Relaxed structures: Y3Rh2In

Films of Y3Rh2In with (110) faces were cut to different thicknesses. Each has the bulk's composition, and bare surfaces. Indices refer to the conventional cell of the ordered crystal (P4/mmm). The in-plane lattice was held at the bulk's, and all atoms relaxed.

Y3Rh2In (P4/mmm), relaxed in r2SCAN (VASP):
{"group": "P4/mmm", "cell": {"a": 3.4, "c": 11.56}, "sites": [["In", "1d", 0.5, 0.5, 0.5], ["Rh", "2h", 0.5, 0.5, 0.152], ["Y", "1a", 0, 0, 0], ["Y", "2g", 0, 0, 0.2985]]}

Y3Rh2In (P4/mmm), relaxed in PBEsol (Quantum ESPRESSO):
{"group": "P4/mmm", "cell": {"a": 3.375, "c": 11.36}, "sites": [["In", "1d", 0.5, 0.5, 0.5], ["Rh", "2h", 0.5, 0.5, 0.1523], ["Y", "1a", 0, 0, 0], ["Y", "2g", 0, 0, 0.2986]]}

The (110) surface of Y3Rh2In (P4/mmm), 4.8 Å film, relaxed in r2SCAN (VASP):
12
Lattice="11.5659 0 0 0 4.8071 0 0 0 15.3863" pbc="T T F"
Y 0 2.404 6.434
Y 3.46 2.404 6.407
Y 8.106 2.404 6.407
In 5.783 0 6.618
Rh 1.799 0 6.809
Rh 9.767 0 6.809
Rh 1.799 2.404 8.578
Rh 9.767 2.404 8.578
In 5.783 2.404 8.768
Y 0 0 8.953
Y 3.46 0 8.98
Y 8.106 0 8.98

The (110) surface of Y3Rh2In (P4/mmm), 4.8 Å film, relaxed in PBEsol (Quantum ESPRESSO):
12
Lattice="11.3597 0 0 0 4.7726 0 0 0 15.3863" pbc="T T F"
Y 0 2.386 6.438
Y 3.402 2.386 6.416
Y 7.957 2.386 6.416
In 5.68 0 6.621
Rh 1.767 0 6.82
Rh 9.593 0 6.82
Rh 1.767 2.386 8.566
Rh 9.593 2.386 8.566
In 5.68 2.386 8.766
Y 0 0 8.948
Y 3.402 0 8.97
Y 7.957 0 8.97

The (110) surface of Y3Rh2In (P4/mmm), 7.2 Å film, relaxed in r2SCAN (VASP):
18
Lattice="11.5659 0 0 0 4.8071 0 0 0 17.7726" pbc="T T F"
Y 0 2.404 6.429
Y 3.444 2.404 6.411
Y 8.122 2.404 6.411
In 5.783 0 6.534
Rh 1.767 0 6.704
Rh 9.798 0 6.704
Y 0 0 8.886
Y 3.445 0 8.886
Y 8.121 0 8.886
Rh 1.785 2.404 8.886
In 5.783 2.404 8.886
Rh 9.781 2.404 8.886
Rh 1.767 0 11.069
Rh 9.798 0 11.069
In 5.783 0 11.239
Y 0 2.404 11.344
Y 3.444 2.404 11.361
Y 8.122 2.404 11.361

The (110) surface of Y3Rh2In (P4/mmm), 7.2 Å film, relaxed in PBEsol (Quantum ESPRESSO):
18
Lattice="11.3597 0 0 0 4.7726 0 0 0 17.7726" pbc="T T F"
Y 3.384 2.386 6.435
Y 7.976 2.386 6.435
Y 0 2.386 6.458
In 5.68 0 6.552
Rh 1.741 0 6.726
Rh 9.618 0 6.726
Y 0 0 8.886
Y 3.399 0 8.886
Y 7.96 0 8.886
Rh 1.762 2.386 8.886
In 5.68 2.386 8.886
Rh 9.598 2.386 8.886
Rh 1.741 0 11.047
Rh 9.618 0 11.047
In 5.68 0 11.221
Y 0 2.386 11.315
Y 3.384 2.386 11.337
Y 7.976 2.386 11.337

The (110) surface of Y3Rh2In (P4/mmm), 9.5 Å film, relaxed in r2SCAN (VASP):
24
Lattice="11.5659 0 0 0 4.8071 0 0 0 20.1589" pbc="T T F"
Y 3.421 2.404 6.333
Y 8.145 2.404 6.333
Y 0 2.404 6.411
In 5.783 0 6.479
Rh 1.777 0 6.715
Rh 9.789 0 6.715
In 5.783 2.404 8.643
Rh 1.779 2.404 8.783
Rh 9.787 2.404 8.783
Y 0 0 8.892
Y 3.459 0 8.865
Y 8.107 0 8.865
Y 0 2.404 11.267
Y 3.459 2.404 11.293
Y 8.107 2.404 11.293
Rh 1.779 0 11.376
Rh 9.787 0 11.376
In 5.783 0 11.516
Rh 1.777 2.404 13.444
Rh 9.789 2.404 13.444
Y 0 0 13.748
In 5.783 2.404 13.679
Y 3.421 0 13.826
Y 8.145 0 13.826

The (110) surface of Y3Rh2In (P4/mmm), 9.5 Å film, relaxed in PBEsol (Quantum ESPRESSO):
24
Lattice="11.3597 0 0 0 4.7726 0 0 0 20.1589" pbc="T T F"
Y 0 2.386 6.444
Y 3.369 2.386 6.375
Y 7.991 2.386 6.375
In 5.68 0 6.521
Rh 1.751 0 6.751
Rh 9.609 0 6.751
In 5.68 2.386 8.695
Rh 1.752 2.386 8.779
Rh 9.607 2.386 8.779
Y 0 0 8.91
Y 3.409 0 8.884
Y 7.95 0 8.884
Y 0 2.386 11.249
Y 3.409 2.386 11.275
Y 7.95 2.386 11.275
Rh 1.752 0 11.38
Rh 9.607 0 11.38
In 5.68 0 11.464
Rh 1.751 2.386 13.407
Rh 9.609 2.386 13.407
In 5.68 2.386 13.638
Y 0 0 13.714
Y 3.369 0 13.784
Y 7.991 0 13.784
